Crystal record: Ba2GaSn2 (Cmc21)

Ba2GaSn2 was built from Ba2GaBi2 (Cmc21) by replacing Bi by Sn.

Method
The geometry is from r2SCAN (VASP, 520 eV cutoff) under symmetry constraints. Values from PBEsol (GPAW) and the machine-learned potential PET-MAD-S 1.6 follow a separate relaxation.

Computing times, on virtual CPUs of a shared Intel Xeon server
Method | k-points | One run
r2SCAN (VASP) | 7×7×4 | not given
r2SCAN (GPAW) | 7×7×4 | 16 min on 8 CPUs
PBEsol (GPAW) | 7×7×4 | 5.1 min on 8 CPUs
PET-MAD-S 1.6 | n/a | under 1 s on 1 CPU
One run is the wall time to compute the 10-atom cell from scratch, at fixed geometry with those k-points, plus any analysis of its bands, orbitals and charges, which differs between methods.

The density of states is a broadened average over interpolated bands, and can be 20% or more from the value at the Fermi level itself.

Structure
Orthorhombic, Cmc21 (No. 36), with a = 4.656 Å, b = 18.681 Å, c = 8.555 Å
Ga 4a (0, 0.5751, 0.157)
Ba 4a (0, 0.0405, 0.509), 4a (0, 0.2196, 0.809)
Sn 4a (0, 0.1543, 0.194), 4a (0, 0.4332, 0.317)

Properties
Formation energy (eV/atom): r2SCAN gives −0.588, PBEsol gives −0.520, PET-MAD-S 1.6 gives −0.597
Volume per atom (Å³): r2SCAN gives 37.20, PBEsol gives 35.44, PET-MAD-S 1.6 gives 36.80
Bulk modulus (GPa): PET-MAD-S 1.6 gives 29
Density of states at E_F (states/eV per atom): r2SCAN gives 0.68, PBEsol gives 0.66

It has no band gap in r2SCAN, and the states at the Fermi level are mainly Sn p.

Stability
At 0 K, PET-MAD-S 1.6 finds a vibration that is very soft or unstable.